Relaxed structures: BiSb3SeTe5

One point defect at a time was put into BiSb3SeTe5: Sb vacancy (site 3 of 3); Te vacancy (site 4 of 5). The perfect cell has 30 atoms. Its lattice was held, and the atoms relaxed.

BiSb3SeTe5 (Cm), relaxed in PBE+D3(BJ):
{"group": "Cm", "cell": {"a": 7.38, "b": 4.261, "c": 19.891, "beta": 97.1}, "sites": [["Bi", "2a", 0.1986, 0, 0.5964], ["Sb", "2a", 0.2032, 0.5, 0.1084], ["Sb", "2a", 0.2965, 0.5, 0.3906], ["Sb", "2a", 0.3033, 0, 0.9086], ["Se", "2a", 0.3941, 0, 0.1811], ["Te", "2a", 0.0035, 0, 0.0096], ["Te", "2a", 0.1006, 0, 0.3044], ["Te", "2a", 0.1069, 0.5, 0.8212], ["Te", "2a", 0.3964, 0.5, 0.6882], ["Te", "2a", 0.4969, 0, 0.4915]]}

A neutral Sb vacancy (site 3 of 3) in BiSb3SeTe5 (Cm), 30-atom cell, relaxed in PBE+D3(BJ):
29
Lattice="3.6898 0 6.3909 -3.6898 0 6.3909 -1.2299 -19.7381 -2.1303" pbc="T T T"
Sb -0.003 -17.495 -0.006
Te 0.004 -6.215 0.006
Te -1.244 -19.509 2.145
Se 1.204 -16.032 2.085
Te -1.192 -13.658 2.087
Te 1.21 -10.07 2.095
Te 1.232 -3.58 2.134
Sb -1.223 -1.827 2.124
Bi -1.262 -8.069 2.185
Te 2.444 -19.522 4.234
Bi 2.437 -8.068 4.222
Sb -0.01 -17.545 4.261
Se -2.48 -16.054 4.274
Te 2.491 -13.67 4.314
Sb -0.001 -12.146 4.269
Te -2.471 -10.072 4.305
Te 0.003 -6.158 4.259
Te -2.453 -3.558 4.257
Sb 2.459 -1.81 4.259
Te -1.21 -19.509 6.386
Se 1.252 -16.054 6.38
Te -1.287 -13.658 6.402
Te 1.274 -10.072 6.404
Bi -1.166 -8.069 6.39
Te 1.223 -3.558 6.395
Sb -1.239 -1.827 6.394
Sb 0.005 -17.545 8.513
Sb 0.008 -12.146 8.525
Te -0.003 -6.158 8.523

A neutral Te vacancy (site 4 of 5) in BiSb3SeTe5 (Cm), 30-atom cell, relaxed in PBE+D3(BJ):
29
Lattice="3.6898 0 6.3909 -3.6898 0 6.3909 -1.2299 -19.7381 -2.1303" pbc="T T T"
Sb -0.056 -17.7 0.036
Sb -0.018 -12.029 -0.023
Te -0.023 -6.132 -0.036
Te -1.23 -19.562 2.143
Te -1.25 -13.705 2.108
Te 1.204 -10.019 2.1
Bi -1.263 -7.946 2.102
Te 1.174 -3.463 2.106
Se 1.11 -16.217 2.325
Se -2.565 -16.222 4.079
Sb 0.06 -17.7 4.23
Sb -0.011 -12.029 4.234
Te -2.476 -10.023 4.232
Te -0.02 -6.132 4.223
Te -2.437 -3.525 4.3
Te 1.236 -3.463 6.33
Se 1.459 -16.217 6.385
Te -1.244 -13.754 6.367
Te 1.217 -10.019 6.354
Bi -1.234 -7.945 6.383
Sb -0.899 -1.616 6.964
Sb -0.009 -11.996 8.505
Te -0.017 -6.105 8.491
Sb 2.176 -1.847 8.542
Sb 0.043 -17.702 8.595
Sb -1.069 -1.847 10.416
Te -1.239 -13.705 10.623
Bi -1.238 -7.946 10.608
Te -1.219 -19.562 10.658
